Relaxed structures: HfCuSn

In HfCuSn, every Sn atom was replaced by Al, Ga or Ge. Each began in the structure of HfCuSn, and the atoms and the lattice relaxed within its symmetry.

HfCuSn (P-6m2), relaxed in PBEsol (our DFT code):
{"group": "P-6m2", "cell": {"a": 4.387, "c": 6.484}, "sites": [["Cu", "2g", 0, 0, 0.1999], ["Hf", "1e", "2/3", "1/3", 0], ["Hf", "1f", "2/3", "1/3", 0.5], ["Sn", "2h", "1/3", "2/3", 0.2581]]}

HfCuSn (P-6m2), relaxed in optB88-vdW (VASP):
{"group": "P-6m2", "cell": {"a": 4.441, "c": 6.567}, "sites": [["Cu", "2g", 0, 0, 0.1971], ["Hf", "1e", "2/3", "1/3", 0], ["Hf", "1f", "2/3", "1/3", 0.5], ["Sn", "2h", "1/3", "2/3", 0.2599]]}

HfCuSn (P-6m2), relaxed in r2SCAN-L (VASP):
{"group": "P-6m2", "cell": {"a": 4.433, "c": 6.535}, "sites": [["Cu", "2g", 0, 0, 0.1989], ["Hf", "1e", "2/3", "1/3", 0], ["Hf", "1f", "2/3", "1/3", 0.5], ["Sn", "2h", "1/3", "2/3", 0.259]]}

HfCuSn (P-6m2), relaxed in r2SCAN+rVV10+SOC (our DFT code):
{"group": "P-6m2", "cell": {"a": 4.391, "c": 6.515}, "sites": [["Cu", "2g", 0, 0, 0.1988], ["Hf", "1e", "2/3", "1/3", 0], ["Hf", "1f", "2/3", "1/3", 0.5], ["Sn", "2h", "1/3", "2/3", 0.2585]]}

HfCuSn (P-6m2), relaxed in HSE06 (our DFT code):
{"group": "P-6m2", "cell": {"a": 4.429, "c": 6.542}, "sites": [["Cu", "2g", 0, 0, 0.2032], ["Hf", "1e", "2/3", "1/3", 0], ["Hf", "1f", "2/3", "1/3", 0.5], ["Sn", "2h", "1/3", "2/3", 0.2579]]}

HfCuAl (P-6m2), relaxed in PBEsol (our DFT code):
{"group": "P-6m2", "cell": {"a": 4.231, "c": 6.209}, "sites": [["Al", "2h", "1/3", "2/3", 0.2528], ["Cu", "2g", 0, 0, 0.2432], ["Hf", "1e", "2/3", "1/3", 0], ["Hf", "1f", "2/3", "1/3", 0.5]]}

HfCuAl (P-6m2), relaxed in optB88-vdW (VASP):
{"group": "P-6m2", "cell": {"a": 4.266, "c": 6.279}, "sites": [["Al", "2h", "1/3", "2/3", 0.2511], ["Cu", "2g", 0, 0, 0.2475], ["Hf", "1e", "2/3", "1/3", 0], ["Hf", "1f", "2/3", "1/3", 0.5]]}

HfCuAl (P-6m2), relaxed in r2SCAN+rVV10+SOC (our DFT code):
{"group": "P-6m2", "cell": {"a": 4.231, "c": 6.236}, "sites": [["Al", "2h", "1/3", "2/3", 0.2501], ["Cu", "2g", 0, 0, 0.2497], ["Hf", "1e", "2/3", "1/3", 0], ["Hf", "1f", "2/3", "1/3", 0.5]]}

HfCuAl (P-6m2), relaxed in HSE06 (our DFT code):
{"group": "P-6m2", "cell": {"a": 4.265, "c": 6.308}, "sites": [["Al", "2h", "1/3", "2/3", 0.2527], ["Cu", "2g", 0, 0, 0.2432], ["Hf", "1e", "2/3", "1/3", 0], ["Hf", "1f", "2/3", "1/3", 0.5]]}

HfCuGa (P-6m2), relaxed in PBEsol (our DFT code):
{"group": "P-6m2", "cell": {"a": 4.128, "c": 6.413}, "sites": [["Cu", "2g", 0, 0, 0.2078], ["Ga", "2h", "1/3", "2/3", 0.2705], ["Hf", "1e", "2/3", "1/3", 0], ["Hf", "1f", "2/3", "1/3", 0.5]]}

HfCuGa (P-6m2), relaxed in optB88-vdW (VASP):
{"group": "P-6m2", "cell": {"a": 4.17, "c": 6.496}, "sites": [["Cu", "2g", 0, 0, 0.2055], ["Ga", "2h", "1/3", "2/3", 0.2737], ["Hf", "1e", "2/3", "1/3", 0], ["Hf", "1f", "2/3", "1/3", 0.5]]}

HfCuGa (P-6m2), relaxed in r2SCAN-L (VASP):
{"group": "P-6m2", "cell": {"a": 4.155, "c": 6.469}, "sites": [["Cu", "2g", 0, 0, 0.2064], ["Ga", "2h", "1/3", "2/3", 0.2743], ["Hf", "1e", "2/3", "1/3", 0], ["Hf", "1f", "2/3", "1/3", 0.5]]}

HfCuGa (P-6m2), relaxed in r2SCAN+rVV10+SOC (our DFT code):
{"group": "P-6m2", "cell": {"a": 4.127, "c": 6.45}, "sites": [["Cu", "2g", 0, 0, 0.206], ["Ga", "2h", "1/3", "2/3", 0.2723], ["Hf", "1e", "2/3", "1/3", 0], ["Hf", "1f", "2/3", "1/3", 0.5]]}

HfCuGa (P-6m2), relaxed in HSE06 (our DFT code):
{"group": "P-6m2", "cell": {"a": 4.175, "c": 6.495}, "sites": [["Cu", "2g", 0, 0, 0.207], ["Ga", "2h", "1/3", "2/3", 0.273], ["Hf", "1e", "2/3", "1/3", 0], ["Hf", "1f", "2/3", "1/3", 0.5]]}

HfCuGe (P-6m2), unstable to distortion according to a learned potential, relaxed in r2SCAN (our DFT code) (doubtful: two programs disagree under PBEsol):
{"group": "P-6m2", "cell": {"a": 4.086, "c": 3.286}, "sites": [["Cu", "1b", 0, 0, 0.5], ["Ge", "1d", "1/3", "2/3", 0.5], ["Hf", "1e", "2/3", "1/3", 0]]}

HfCuGe (P-6m2), unstable to distortion according to a learned potential, relaxed in PBEsol (our DFT code) (doubtful: it relaxed to a cell whose proportions differ from the given one's by over 8%):
{"group": "P-6m2", "cell": {"a": 4.086, "c": 6.453}, "sites": [["Cu", "2g", 0, 0, 0.2491], ["Ge", "2h", "1/3", "2/3", 0.2502], ["Hf", "1e", "2/3", "1/3", 0], ["Hf", "1f", "2/3", "1/3", 0.5]]}

HfCuGe (P-6m2), unstable to distortion according to a learned potential, relaxed in optB88-vdW (VASP):
{"group": "P-6m2", "cell": {"a": 4.133, "c": 3.263}, "sites": [["Cu", "1b", 0, 0, 0.5], ["Ge", "1d", "1/3", "2/3", 0.5], ["Hf", "1e", "2/3", "1/3", 0]]}

HfCuGe (P-6m2), unstable to distortion according to a learned potential, relaxed in r2SCAN+rVV10+SOC (our DFT code):
{"group": "P-6m2", "cell": {"a": 4.08, "c": 3.255}, "sites": [["Cu", "1b", 0, 0, 0.5], ["Ge", "1d", "1/3", "2/3", 0.5], ["Hf", "1e", "2/3", "1/3", 0]]}

HfCuGe (P-6m2), unstable to distortion according to a learned potential, relaxed in HSE06 (our DFT code):
{"group": "P-6m2", "cell": {"a": 4.133, "c": 3.237}, "sites": [["Cu", "1b", 0, 0, 0.5], ["Ge", "1d", "1/3", "2/3", 0.5], ["Hf", "1e", "2/3", "1/3", 0]]}

HfCuGe (P-6m2), held on the lattice of HfCuSn, relaxed in r2SCAN (our DFT code):
{"group": "P-6m2", "cell": {"a": 4.409, "c": 6.547}, "sites": [["Cu", "2g", 0, 0, 0.2039], ["Ge", "2h", "1/3", "2/3", 0.2609], ["Hf", "1e", "2/3", "1/3", 0], ["Hf", "1f", "2/3", "1/3", 0.5]]}

HfCuGe (P-6m2), held on the lattice of HfCuSn, relaxed in PBEsol (our DFT code):
{"group": "P-6m2", "cell": {"a": 4.387, "c": 6.484}, "sites": [["Cu", "2g", 0, 0, 0.2067], ["Ge", "2h", "1/3", "2/3", 0.2589], ["Hf", "1e", "2/3", "1/3", 0], ["Hf", "1f", "2/3", "1/3", 0.5]]}

HfCuGe (P-6m2), held on the lattice of HfCuSn, relaxed in optB88-vdW (VASP):
{"group": "P-6m2", "cell": {"a": 4.441, "c": 6.567}, "sites": [["Cu", "2g", 0, 0, 0.2017], ["Ge", "2h", "1/3", "2/3", 0.2633], ["Hf", "1e", "2/3", "1/3", 0], ["Hf", "1f", "2/3", "1/3", 0.5]]}

HfCuGe (P-6m2), held on the lattice of HfCuSn, relaxed in r2SCAN+rVV10+SOC (our DFT code):
{"group": "P-6m2", "cell": {"a": 4.391, "c": 6.515}, "sites": [["Cu", "2g", 0, 0, 0.205], ["Ge", "2h", "1/3", "2/3", 0.2603], ["Hf", "1e", "2/3", "1/3", 0], ["Hf", "1f", "2/3", "1/3", 0.5]]}

HfCuGe (P-6m2), held on the lattice of HfCuSn, relaxed in HSE06 (our DFT code):
{"group": "P-6m2", "cell": {"a": 4.429, "c": 6.543}, "sites": [["Cu", "2g", 0, 0, 0.2093], ["Ge", "2h", "1/3", "2/3", 0.2603], ["Hf", "1e", "2/3", "1/3", 0], ["Hf", "1f", "2/3", "1/3", 0.5]]}
